Relaxed structures: Ca2ZnNAs

In Ca2ZnNAs, a fraction x of the Ca atoms was replaced by Cd. Every composition used one cell of 10 atoms with 4 of these sites, and the atoms and the lattice relaxed.

Ca2ZnNAs (P21/m), relaxed in r2SCAN (VASP):
{"group": "P2_1/m", "cell": {"a": 6.69, "b": 3.847, "c": 8.01, "beta": 107.48}, "sites": [["As", "2e", 0.3076, 0.25, 0.6966], ["Ca", "2e", 0.1756, 0.75, 0.3728], ["Ca", "2e", 0.1921, 0.75, 0.9667], ["N", "2e", 0.1669, 0.25, 0.1717], ["Zn", "2e", 0.4658, 0.25, 0.2518]]}

Ca2ZnNAs (P21/m), relaxed in PBEsol (VASP):
{"group": "P2_1/m", "cell": {"a": 6.646, "b": 3.82, "c": 7.917, "beta": 107.34}, "sites": [["As", "2e", 0.3057, 0.25, 0.6956], ["Ca", "2e", 0.176, 0.75, 0.3731], ["Ca", "2e", 0.1917, 0.75, 0.9659], ["N", "2e", 0.1655, 0.25, 0.1713], ["Zn", "2e", 0.4653, 0.25, 0.2515]]}

Ca3CdZn2N2As2 (Pm), relaxed in PBEsol (VASP):
{"group": "Pm", "cell": {"a": 6.617, "b": 3.803, "c": 7.491, "beta": 105.91}, "sites": [["As", "1a", 0.324, 0, 0.6715], ["As", "1b", 0.6754, 0.5, 0.3047], ["Ca", "1a", 0.799, 0, 0.0298], ["Ca", "1a", 0.8688, 0, 0.6238], ["Ca", "1b", 0.211, 0.5, 0.9823], ["Cd", "1b", 0.1077, 0.5, 0.3597], ["N", "1a", 0.1567, 0, 0.1728], ["N", "1b", 0.8536, 0.5, 0.8264], ["Zn", "1a", 0.4472, 0, 0.3207], ["Zn", "1b", 0.5567, 0.5, 0.7083]]}

CaCdZnNAs (P21/m), unstable to distortion according to a learned potential, relaxed in PBEsol (VASP) (doubtful: the cells may differ in a second way, such as a distortion that only some of them made, so their differences needn't come from the stated change):
{"group": "P2_1/m", "cell": {"a": 6.606, "b": 3.78, "c": 7.213, "beta": 105.8}, "sites": [["As", "2e", 0.3352, 0.25, 0.6894], ["Ca", "2e", 0.2125, 0.75, 0.9847], ["Cd", "2e", 0.0894, 0.75, 0.3652], ["N", "2e", 0.1463, 0.25, 0.1777], ["Zn", "2e", 0.4359, 0.25, 0.3431]]}

CaCd3Zn2N2As2 (Pm), unstable to distortion according to a learned potential, relaxed in PBEsol (VASP):
{"group": "Pm", "cell": {"a": 6.765, "b": 3.674, "c": 7.579, "beta": 108.69}, "sites": [["As", "1a", 0.2779, 0, 0.682], ["As", "1b", 0.7193, 0.5, 0.2942], ["Ca", "1b", 0.1807, 0.5, 0.9717], ["Cd", "1a", 0.8141, 0, 0.0358], ["Cd", "1a", 0.8503, 0, 0.6229], ["Cd", "1b", 0.1486, 0.5, 0.3722], ["N", "1a", 0.1816, 0, 0.1789], ["N", "1b", 0.8223, 0.5, 0.8206], ["Zn", "1a", 0.4791, 0, 0.2832], ["Zn", "1b", 0.5261, 0.5, 0.7383]]}

Cd2ZnNAs (P21/m), unstable to distortion according to a learned potential, relaxed in PBEsol (VASP):
{"group": "P2_1/m", "cell": {"a": 6.761, "b": 3.594, "c": 7.54, "beta": 105.57}, "sites": [["As", "2e", 0.2631, 0.25, 0.674], ["Cd", "2e", 0.1675, 0.75, 0.3666], ["Cd", "2e", 0.1728, 0.75, 0.9455], ["N", "2e", 0.1893, 0.25, 0.1621], ["Zn", "2e", 0.4818, 0.25, 0.2353]]}
